Relaxed structures: C2H6Hg

Hydrostatic pressure was applied to C2H6Hg. The atoms and the lattice relaxed at each pressure.

C2H6Hg (P21/c), relaxed in HSE06+D3 (VASP):
{"group": "P2_1/c", "cell": {"a": 7.407, "b": 7.862, "c": 7.907, "beta": 118.4}, "sites": [["C", "4e", 0.0605, 0.0611, 0.7961], ["C", "4e", 0.4845, 0.6904, 0.1461], ["H", "4e", 0.0783, 0.1774, 0.878], ["H", "4e", 0.0851, 0.0914, 0.6738], ["H", "4e", 0.0955, 0.5131, 0.7577], ["H", "4e", 0.4025, 0.5769, 0.1513], ["H", "4e", 0.415, 0.1551, 0.4136], ["H", "4e", 0.4215, 0.2379, 0.2082], ["Hg", "4e", 0.2726, 0.6235, 0.4726]]}

C2H6Hg (P21/c), at 0.5 GPa, relaxed in HSE06+D3 (VASP):
{"group": "P2_1/c", "cell": {"a": 7.284, "b": 7.83, "c": 7.622, "beta": 118.18}, "sites": [["C", "4e", 0.0548, 0.0582, 0.7893], ["C", "4e", 0.4959, 0.6909, 0.1442], ["H", "4e", 0.0711, 0.1735, 0.8758], ["H", "4e", 0.0773, 0.0917, 0.6618], ["H", "4e", 0.1019, 0.5067, 0.7645], ["H", "4e", 0.4043, 0.2389, 0.2062], ["H", "4e", 0.4067, 0.1564, 0.4234], ["H", "4e", 0.4158, 0.5762, 0.1532], ["Hg", "4e", 0.2757, 0.6244, 0.4689]]}

C2H6Hg (P21/c), at 0.5 GPa, relaxed in rVV10 (our DFT code):
{"group": "P2_1/c", "cell": {"a": 7.126, "b": 7.886, "c": 7.344, "beta": 117.66}, "sites": [["C", "4e", 0.0484, 0.0602, 0.7838], ["C", "4e", 0.4901, 0.1898, 0.3576], ["H", "4e", 0.0656, 0.0925, 0.6469], ["H", "4e", 0.0708, 0.1752, 0.8759], ["H", "4e", 0.1106, 0.5086, 0.7639], ["H", "4e", 0.3784, 0.2406, 0.207], ["H", "4e", 0.403, 0.1508, 0.4404], ["H", "4e", 0.4293, 0.5784, 0.1629], ["Hg", "4e", 0.2797, 0.6239, 0.4653]]}

C2H6Hg (P21/c), at 0.5 GPa, relaxed in r2SCAN+D3(BJ) (our DFT code):
{"group": "P2_1/c", "cell": {"a": 7.06, "b": 7.627, "c": 7.491, "beta": 116.84}, "sites": [["C", "4e", 0.0537, 0.0686, 0.7901], ["C", "4e", 0.4943, 0.6891, 0.1463], ["H", "4e", 0.0711, 0.189, 0.8747], ["H", "4e", 0.0766, 0.0993, 0.6589], ["H", "4e", 0.1063, 0.5171, 0.7594], ["H", "4e", 0.4039, 0.2386, 0.2044], ["H", "4e", 0.4071, 0.1491, 0.4238], ["H", "4e", 0.4082, 0.5744, 0.1578], ["Hg", "4e", 0.2762, 0.619, 0.4704]]}

C2H6Hg (P21/c), at 1 GPa, relaxed in HSE06+D3 (VASP):
{"group": "P2_1/c", "cell": {"a": 7.176, "b": 7.754, "c": 7.438, "beta": 117.82}, "sites": [["C", "4e", 0.0529, 0.0578, 0.7862], ["C", "4e", 0.4986, 0.1883, 0.3546], ["H", "4e", 0.0699, 0.174, 0.8752], ["H", "4e", 0.0752, 0.0919, 0.6551], ["H", "4e", 0.1054, 0.5058, 0.7674], ["H", "4e", 0.3972, 0.2368, 0.2023], ["H", "4e", 0.4007, 0.1546, 0.4254], ["H", "4e", 0.4219, 0.5718, 0.1556], ["Hg", "4e", 0.2769, 0.6263, 0.4679]]}

C2H6Hg (P21/c), at 1 GPa, relaxed in rVV10 (our DFT code):
{"group": "P2_1/c", "cell": {"a": 7.057, "b": 7.801, "c": 7.222, "beta": 117.21}, "sites": [["C", "4e", 0.0471, 0.0605, 0.7817], ["C", "4e", 0.4869, 0.1883, 0.3566], ["H", "4e", 0.0667, 0.0948, 0.6441], ["H", "4e", 0.0672, 0.1757, 0.876], ["H", "4e", 0.1126, 0.5071, 0.7682], ["H", "4e", 0.3751, 0.2399, 0.2046], ["H", "4e", 0.399, 0.15, 0.4414], ["H", "4e", 0.4334, 0.5749, 0.1651], ["Hg", "4e", 0.28, 0.6249, 0.465]]}

C2H6Hg (P21/c), at 1 GPa, relaxed in r2SCAN+D3(BJ) (our DFT code):
{"group": "P2_1/c", "cell": {"a": 6.971, "b": 7.578, "c": 7.34, "beta": 116.52}, "sites": [["C", "4e", 0.0527, 0.068, 0.7872], ["C", "4e", 0.4981, 0.6865, 0.1475], ["H", "4e", 0.0698, 0.1886, 0.8742], ["H", "4e", 0.0771, 0.0997, 0.6541], ["H", "4e", 0.1089, 0.516, 0.7636], ["H", "4e", 0.3997, 0.2357, 0.2004], ["H", "4e", 0.4017, 0.148, 0.4246], ["H", "4e", 0.4122, 0.57, 0.1587], ["Hg", "4e", 0.2769, 0.621, 0.47]]}

C2H6Hg (P21/c), at 2 GPa, relaxed in HSE06+D3 (VASP):
{"group": "P2_1/c", "cell": {"a": 7.02, "b": 7.686, "c": 7.144, "beta": 117.53}, "sites": [["C", "4e", 0.0484, 0.0584, 0.7807], ["C", "4e", 0.4888, 0.1874, 0.3555], ["H", "4e", 0.0645, 0.1731, 0.8765], ["H", "4e", 0.0709, 0.0969, 0.6454], ["H", "4e", 0.112, 0.5039, 0.7755], ["H", "4e", 0.3809, 0.2365, 0.1993], ["H", "4e", 0.3943, 0.1535, 0.4353], ["H", "4e", 0.4327, 0.5697, 0.1592], ["Hg", "4e", 0.279, 0.6268, 0.465]]}

C2H6Hg (P21/c), at 2 GPa, relaxed in rVV10 (our DFT code):
{"group": "P2_1/c", "cell": {"a": 6.942, "b": 7.745, "c": 7.01, "beta": 117.04}, "sites": [["C", "4e", 0.0436, 0.063, 0.7781], ["C", "4e", 0.4818, 0.1878, 0.3586], ["H", "4e", 0.0631, 0.1001, 0.6369], ["H", "4e", 0.0642, 0.1776, 0.8776], ["H", "4e", 0.1182, 0.5087, 0.7734], ["H", "4e", 0.3656, 0.239, 0.2032], ["H", "4e", 0.396, 0.1498, 0.4497], ["H", "4e", 0.4387, 0.5734, 0.1652], ["Hg", "4e", 0.2805, 0.624, 0.4628]]}

C2H6Hg (P21/c), at 2 GPa, relaxed in r2SCAN+D3(BJ) (our DFT code):
{"group": "P2_1/c", "cell": {"a": 6.825, "b": 7.509, "c": 7.131, "beta": 116.0}, "sites": [["C", "4e", 0.0501, 0.0683, 0.7827], ["C", "4e", 0.4952, 0.185, 0.3528], ["H", "4e", 0.0671, 0.1896, 0.8725], ["H", "4e", 0.0748, 0.101, 0.6456], ["H", "4e", 0.1139, 0.5153, 0.7681], ["H", "4e", 0.3899, 0.2344, 0.1978], ["H", "4e", 0.395, 0.1472, 0.4299], ["H", "4e", 0.419, 0.5668, 0.1601], ["Hg", "4e", 0.2784, 0.6216, 0.4682]]}
